Relaxed structures: CrGe2F6

In CrGe2F6, every Cr atom was replaced by Mn, Fe, Co or Ni. Each began in the structure of CrGe2F6, and the atoms and the lattice relaxed within its symmetry.

CoGe2F6 (P-1), held on the lattice of CrGe2F6, spin-polarized, relaxed in rev-vdW-DF2 (VASP):
{"group": "P-1", "cell": {"a": 4.938, "b": 4.979, "c": 6.271, "alpha": 87.29, "beta": 86.72, "gamma": 70.55}, "sites": [["Co", "1a", 0, 0, 0], ["F", "2i", 0.2267, 0.7243, 0.233], ["F", "2i", 0.2456, 0.2456, 0.0362], ["F", "2i", 0.2812, 0.7602, 0.7661], ["Ge", "2i", 0.3199, 0.3287, 0.3143]]}
